Crystal record: YScAuAg (F-43m)

The starting structure is a calculated one from the Open Quantum Materials Database.

How was it computed?
We optimised the atoms and lattice with plane-wave r2SCAN in our DFT code, keeping the symmetry. For comparison we relaxed it with PBEsol (our DFT code).

Computing times, on virtual CPUs of a shared AMD EPYC server
Method | k-points | One run
r2SCAN (our DFT code) | 10×10×10 | 29 s on 1 CPU
r2SCAN (VASP) | 10×10×10 | not given
PBEsol (our DFT code) | 10×10×10 | 25 s on 1 CPU
rSCAN (GPAW) | 10×10×10 | not given
HSE06 (our DFT code) | 8×8×8 | 44 s on 4 CPUs
RPA@r2SCAN (VASP) | n/a | not given
One run is the wall time to compute the 4-atom cell from scratch, at fixed geometry with those k-points, plus any analysis of its bands, orbitals and charges, which differs between methods. The RPA's time for a cell covers about twenty starts of its program, on the primitive cell and several k-meshes, which count as one run.

The plasma energy is the unscreened one, from the bands' slopes on the Fermi surface, which was sampled on a fine grid of its own, and not on the k-mesh. It is not the plasmon's energy, which is shifted by transitions between bands. Among metals that have been measured, Drude fits to optical data mostly come within 10% of such values for simple and noble metals. They are up to about 40% lower for transition metals and their compounds, and lower still for strongly correlated ones. Spin-orbit coupling can matter with Au: in tests on metals with 5d elements, it lowered the plasma energy by 5% typically and 17% at most. The product ρλ of resistivity and mean free path follows from the Fermi surface alone, which was sampled on a fine grid of its own, and not on the k-mesh. It assumes one mean free path λ for all electrons, and gives neither ρ nor λ by itself. The smaller it is, the less resistivity a thin film's or wire's surfaces add. As a guide to real films it is rough: among metals that have been measured, fits to resistivity against thickness match it for some, and are larger for most, at times tenfold. Spin-orbit coupling can matter with Au: in tests on W and Pt, it raised ρλ by 10 to 25%.

Where are the atoms?
The crystal is cubic (F-43m). Its primitive cell in POSCAR format:
YScAuAg
1.0
0 3.5054 3.5054
3.5054 0 3.5054
3.5054 3.5054 0
Sc Y Ag Au
1 1 1 1
Direct
0.5 0.5 0.5
0 0 0
0.75 0.75 0.75
0.25 0.25 0.25

What does the calculation predict?
Method | Formation energy (eV/atom) | Volume per atom (Å³) | Drude plasma energy (mean over directions), in eV | Resistivity times mean free path, ρλ (mean over directions), in 10⁻¹⁶ Ω m²
r2SCAN | −0.599 | 21.54 | 4.39 | 13.8
PBEsol | −0.576 | 20.92 | 4.17 | 14.1

It has no band gap in r2SCAN. It has none in HSE06 either.

What is known of its stability?
At 0 K, PBEsol finds an imaginary vibration in a supercell of 108 atoms, which may only come from too few k-points, though vdW-DF3-opt1 in the program Quantum ESPRESSO finds no imaginary vibration at the zone centre. The RPA's numerical error is about 5 meV per atom in a crystal with a clear gap and 15 in one without, or at times three times that, so it doesn't resolve smaller differences. In RPA@r2SCAN (VASP), at the r2SCAN geometry, this crystal's formation energy from the elements is −0.541 eV/atom.